Relaxed structures: CoNi3Si4

In CoNi3Si4, every Ni atom was replaced by Pd or Ir. Each began in the structure of CoNi3Si4, and the atoms and the lattice relaxed within its symmetry.

CoIr3Si4 (Pm), held on the lattice of CoNi3Si4, relaxed in PBEsol (VASP):
{"group": "Pm", "cell": {"a": 5.158, "b": 3.222, "c": 5.638, "beta": 90.15}, "sites": [["Co", "1a", 0.0135, 0, 0.8044], ["Ir", "1a", 0.5154, 0, 0.6917], ["Ir", "1b", 0.4873, 0.5, 0.3048], ["Ir", "1b", 0.9867, 0.5, 0.1886], ["Si", "1a", 0.163, 0, 0.4379], ["Si", "1a", 0.6797, 0, 0.0651], ["Si", "1b", 0.3134, 0.5, 0.9159], ["Si", "1b", 0.8411, 0.5, 0.5917]]}
